Relaxed structures: Pd3Sn

In Pd3Sn, one Pd atom in 24 was replaced by Li, Zn or Ag. All runs used one cell of 32 atoms, in which the atoms and the lattice relaxed.

Pd3Sn (Pm-3m), relaxed in vdW-DF2 (VASP):
{"group": "Pm-3m", "cell": {"a": 4.185}, "sites": [["Pd", "3c", 0, 0.5, 0.5], ["Sn", "1a", 0, 0, 0]]}

Li substituting for Pd in Pd3Sn (Pm-3m), 1 in 24, relaxed in r2SCAN (our DFT code):
{"group": "P4/mmm", "cell": {"a": 8.024, "c": 7.939}, "sites": [["Li", "1a", 0, 0, 0], ["Pd", "1b", 0, 0, 0.5], ["Pd", "1c", 0.5, 0.5, 0], ["Pd", "1d", 0.5, 0.5, 0.5], ["Pd", "2e", 0, 0.5, 0.5], ["Pd", "2f", 0, 0.5, 0], ["Pd", "8s", 0, 0.2479, 0.2432], ["Pd", "8t", 0.2493, 0.5, 0.2518], ["Sn", "4j", 0.2544, 0.2544, 0], ["Sn", "4k", 0.2479, 0.2479, 0.5]]}

Li substituting for Pd in Pd3Sn (Pm-3m), 1 in 24, relaxed in PBEsol (our DFT code):
{"group": "P4/mmm", "cell": {"a": 7.97, "c": 7.883}, "sites": [["Li", "1a", 0, 0, 0], ["Pd", "1b", 0, 0, 0.5], ["Pd", "1c", 0.5, 0.5, 0], ["Pd", "1d", 0.5, 0.5, 0.5], ["Pd", "2e", 0, 0.5, 0.5], ["Pd", "2f", 0, 0.5, 0], ["Pd", "8s", 0, 0.2481, 0.2438], ["Pd", "8t", 0.2493, 0.5, 0.2516], ["Sn", "4j", 0.2539, 0.2539, 0], ["Sn", "4k", 0.2481, 0.2481, 0.5]]}

Li substituting for Pd in Pd3Sn (Pm-3m), 1 in 24, relaxed in vdW-DF2 (VASP):
{"group": "P4/mmm", "cell": {"a": 8.391, "c": 8.299}, "sites": [["Li", "1a", 0, 0, 0], ["Pd", "1b", 0, 0, 0.5], ["Pd", "1c", 0.5, 0.5, 0], ["Pd", "1d", 0.5, 0.5, 0.5], ["Pd", "2e", 0, 0.5, 0.5], ["Pd", "2f", 0, 0.5, 0], ["Pd", "8s", 0, 0.2469, 0.2413], ["Pd", "8t", 0.2491, 0.5, 0.2521], ["Sn", "4j", 0.2551, 0.2551, 0], ["Sn", "4k", 0.2473, 0.2473, 0.5]]}

Li substituting for Pd in Pd3Sn (Pm-3m), 1 in 24, relaxed in r2SCAN+rVV10 (our DFT code):
{"group": "P4/mmm", "cell": {"a": 7.989, "c": 7.901}, "sites": [["Li", "1a", 0, 0, 0], ["Pd", "1b", 0, 0, 0.5], ["Pd", "1c", 0.5, 0.5, 0], ["Pd", "1d", 0.5, 0.5, 0.5], ["Pd", "2e", 0, 0.5, 0.5], ["Pd", "2f", 0, 0.5, 0], ["Pd", "8s", 0, 0.2478, 0.2433], ["Pd", "8t", 0.2493, 0.5, 0.2517], ["Sn", "4j", 0.2542, 0.2542, 0], ["Sn", "4k", 0.248, 0.248, 0.5]]}

Li substituting for Pd in Pd3Sn (Pm-3m), 1 in 24, relaxed in HSE06 (our DFT code):
{"group": "P4/mmm", "cell": {"a": 8.031, "c": 7.896}, "sites": [["Li", "1a", 0, 0, 0], ["Pd", "1b", 0, 0, 0.5], ["Pd", "1c", 0.5, 0.5, 0], ["Pd", "1d", 0.5, 0.5, 0.5], ["Pd", "2e", 0, 0.5, 0.5], ["Pd", "2f", 0, 0.5, 0], ["Pd", "8s", 0, 0.2474, 0.2413], ["Pd", "8t", 0.2492, 0.5, 0.2526], ["Sn", "4j", 0.2561, 0.2561, 0], ["Sn", "4k", 0.2467, 0.2467, 0.5]]}

Zn substituting for Pd in Pd3Sn (Pm-3m), 1 in 24, relaxed in r2SCAN (our DFT code):
{"group": "P4/mmm", "cell": {"a": 8.049, "c": 7.904}, "sites": [["Pd", "1b", 0, 0, 0.5], ["Pd", "1c", 0.5, 0.5, 0], ["Pd", "1d", 0.5, 0.5, 0.5], ["Pd", "2e", 0, 0.5, 0.5], ["Pd", "2f", 0, 0.5, 0], ["Pd", "8s", 0, 0.2465, 0.2399], ["Pd", "8t", 0.2489, 0.5, 0.2532], ["Sn", "4j", 0.2585, 0.2585, 0], ["Sn", "4k", 0.2472, 0.2472, 0.5], ["Zn", "1a", 0, 0, 0]]}

Zn substituting for Pd in Pd3Sn (Pm-3m), 1 in 24, relaxed in PBEsol (our DFT code):
{"group": "P4/mmm", "cell": {"a": 7.992, "c": 7.856}, "sites": [["Pd", "1b", 0, 0, 0.5], ["Pd", "1c", 0.5, 0.5, 0], ["Pd", "1d", 0.5, 0.5, 0.5], ["Pd", "2e", 0, 0.5, 0.5], ["Pd", "2f", 0, 0.5, 0], ["Pd", "8s", 0, 0.2468, 0.2405], ["Pd", "8t", 0.249, 0.5, 0.2532], ["Sn", "4j", 0.2581, 0.2581, 0], ["Sn", "4k", 0.2472, 0.2472, 0.5], ["Zn", "1a", 0, 0, 0]]}

Zn substituting for Pd in Pd3Sn (Pm-3m), 1 in 24, relaxed in vdW-DF2 (VASP):
{"group": "P4/mmm", "cell": {"a": 8.422, "c": 8.267}, "sites": [["Pd", "1b", 0, 0, 0.5], ["Pd", "1c", 0.5, 0.5, 0], ["Pd", "1d", 0.5, 0.5, 0.5], ["Pd", "2e", 0, 0.5, 0.5], ["Pd", "2f", 0, 0.5, 0], ["Pd", "8s", 0, 0.2457, 0.2385], ["Pd", "8t", 0.2485, 0.5, 0.2541], ["Sn", "4j", 0.2601, 0.2601, 0], ["Sn", "4k", 0.2467, 0.2467, 0.5], ["Zn", "1a", 0, 0, 0]]}

Zn substituting for Pd in Pd3Sn (Pm-3m), 1 in 24, relaxed in r2SCAN+rVV10 (our DFT code):
{"group": "P4/mmm", "cell": {"a": 8.012, "c": 7.869}, "sites": [["Pd", "1b", 0, 0, 0.5], ["Pd", "1c", 0.5, 0.5, 0], ["Pd", "1d", 0.5, 0.5, 0.5], ["Pd", "2e", 0, 0.5, 0.5], ["Pd", "2f", 0, 0.5, 0], ["Pd", "8s", 0, 0.2466, 0.2401], ["Pd", "8t", 0.249, 0.5, 0.2532], ["Sn", "4j", 0.2582, 0.2582, 0], ["Sn", "4k", 0.2472, 0.2472, 0.5], ["Zn", "1a", 0, 0, 0]]}

Zn substituting for Pd in Pd3Sn (Pm-3m), 1 in 24, relaxed in HSE06 (our DFT code):
{"group": "P4/mmm", "cell": {"a": 8.072, "c": 7.842}, "sites": [["Pd", "1b", 0, 0, 0.5], ["Pd", "1c", 0.5, 0.5, 0], ["Pd", "1d", 0.5, 0.5, 0.5], ["Pd", "2e", 0, 0.5, 0.5], ["Pd", "2f", 0, 0.5, 0], ["Pd", "8s", 0, 0.2461, 0.238], ["Pd", "8t", 0.2488, 0.5, 0.2541], ["Sn", "4j", 0.2604, 0.2604, 0], ["Sn", "4k", 0.2458, 0.2458, 0.5], ["Zn", "1a", 0, 0, 0]]}

Ag substituting for Pd in Pd3Sn (Pm-3m), 1 in 24, relaxed in r2SCAN (our DFT code):
{"group": "P4/mmm", "cell": {"a": 8.045, "c": 7.959}, "sites": [["Ag", "1a", 0, 0, 0], ["Pd", "1b", 0, 0, 0.5], ["Pd", "1c", 0.5, 0.5, 0], ["Pd", "1d", 0.5, 0.5, 0.5], ["Pd", "2e", 0, 0.5, 0.5], ["Pd", "2f", 0, 0.5, 0], ["Pd", "8s", 0, 0.2506, 0.2479], ["Pd", "8t", 0.2498, 0.5, 0.2519], ["Sn", "4j", 0.2562, 0.2562, 0], ["Sn", "4k", 0.2487, 0.2487, 0.5]]}

Ag substituting for Pd in Pd3Sn (Pm-3m), 1 in 24, relaxed in PBEsol (our DFT code):
{"group": "P4/mmm", "cell": {"a": 7.985, "c": 7.909}, "sites": [["Ag", "1a", 0, 0, 0], ["Pd", "1b", 0, 0, 0.5], ["Pd", "1c", 0.5, 0.5, 0], ["Pd", "1d", 0.5, 0.5, 0.5], ["Pd", "2e", 0, 0.5, 0.5], ["Pd", "2f", 0, 0.5, 0], ["Pd", "8s", 0, 0.2506, 0.2481], ["Pd", "8t", 0.2498, 0.5, 0.2517], ["Sn", "4j", 0.2556, 0.2556, 0], ["Sn", "4k", 0.2488, 0.2488, 0.5]]}

Ag substituting for Pd in Pd3Sn (Pm-3m), 1 in 24, relaxed in vdW-DF2 (VASP):
{"group": "P4/mmm", "cell": {"a": 8.42, "c": 8.321}, "sites": [["Ag", "1a", 0, 0, 0], ["Pd", "1b", 0, 0, 0.5], ["Pd", "1c", 0.5, 0.5, 0], ["Pd", "1d", 0.5, 0.5, 0.5], ["Pd", "2e", 0, 0.5, 0.5], ["Pd", "2f", 0, 0.5, 0], ["Pd", "8s", 0, 0.2506, 0.2478], ["Pd", "8t", 0.2497, 0.5, 0.2522], ["Sn", "4j", 0.2572, 0.2572, 0], ["Sn", "4k", 0.2484, 0.2484, 0.5]]}

Ag substituting for Pd in Pd3Sn (Pm-3m), 1 in 24, relaxed in r2SCAN+rVV10 (our DFT code):
{"group": "P4/mmm", "cell": {"a": 8.007, "c": 7.925}, "sites": [["Ag", "1a", 0, 0, 0], ["Pd", "1b", 0, 0, 0.5], ["Pd", "1c", 0.5, 0.5, 0], ["Pd", "1d", 0.5, 0.5, 0.5], ["Pd", "2e", 0, 0.5, 0.5], ["Pd", "2f", 0, 0.5, 0], ["Pd", "8s", 0, 0.2505, 0.2479], ["Pd", "8t", 0.2498, 0.5, 0.2518], ["Sn", "4j", 0.2559, 0.2559, 0], ["Sn", "4k", 0.2487, 0.2487, 0.5]]}

Ag substituting for Pd in Pd3Sn (Pm-3m), 1 in 24, relaxed in HSE06 (our DFT code):
{"group": "P4/mmm", "cell": {"a": 8.072, "c": 7.888}, "sites": [["Ag", "1a", 0, 0, 0], ["Pd", "1b", 0, 0, 0.5], ["Pd", "1c", 0.5, 0.5, 0], ["Pd", "1d", 0.5, 0.5, 0.5], ["Pd", "2e", 0, 0.5, 0.5], ["Pd", "2f", 0, 0.5, 0], ["Pd", "8s", 0, 0.2506, 0.2468], ["Pd", "8t", 0.2499, 0.5, 0.2528], ["Sn", "4j", 0.2575, 0.2575, 0], ["Sn", "4k", 0.2472, 0.2472, 0.5]]}
